Computed properties of HfZrNb2V4Ge4 (I4mm)

This crystal was built from HfTaV2Ge2 (P4mm) by replacing 50% of the Hf by Zr in an ordered pattern, then replacing Ta by Nb.

r2SCAN: meta-GGA DFT, gave the structure
HSE06: hybrid DFT, relaxed for itself
PBEsol: plane-wave DFT, relaxed for itself

Computing times, on virtual CPUs of a shared AMD EPYC server
Method | k-points | One run
r2SCAN | 6×6×6 | 54 s on 1 CPU
PBEsol | 6×6×6 | 44 s on 1 CPU
HSE06 | 6×6×6 | 69 s on 8 CPUs
HISS | 6×6×6 | 69 s on 8 CPUs
One run is the wall time to compute the 12-atom cell from scratch, at fixed geometry with those k-points, plus any analysis of its bands, orbitals and charges, which differs between methods.

HSE06 tends to make a metal's bands too wide and its moments too large, so a GGA is often nearer to measurement. The density of states is a broadened average over interpolated bands, and can be 20% or more from the value at the Fermi level itself.

The crystal is tetragonal (I4mm). Its primitive cell in POSCAR format:
HfZrNb2V4Ge4
1.0
-3.6416 3.6416 0
-3.6416 -3.6416 0
3.6416 0 7.2094
V Ge Zr Hf Nb
4 4 1 1 2
Direct
0.0663 0.0663 0.6323
0.566 0.566 0.6323
0.566 0.0663 0.6323
0.0663 0.566 0.6323
0.1899 0.1899 0.3799
0.6894 0.6894 0.3788
0.4428 0.9428 0.8856
0.9428 0.4428 0.8856
0.9998 0.9998 0.9995
0.4994 0.4994 0.9987
0.1369 0.6369 0.2737
0.6369 0.1369 0.2737

Formation energy (eV/atom): r2SCAN gives −0.627, HSE06 gives −0.703, PBEsol gives −0.612
Volume per atom (Å³): r2SCAN gives 15.93, HSE06 gives 15.78, PBEsol gives 15.59
Bulk modulus (GPa): PBEsol gives 181
Density of states within 0.4 eV of E_F (states/eV per atom): r2SCAN gives 0.46, HSE06 gives 0.34, PBEsol gives 0.50
Highest phonon at Γ (cm⁻¹): r2SCAN gives 327, HSE06 gives 330, PBEsol gives 330

It has no band gap in r2SCAN, and the states at the Fermi level are mainly V d and Nb d. It has none in HSE06 or HISS either.

At 0 K, r2SCAN finds no imaginary vibration at the zone centre.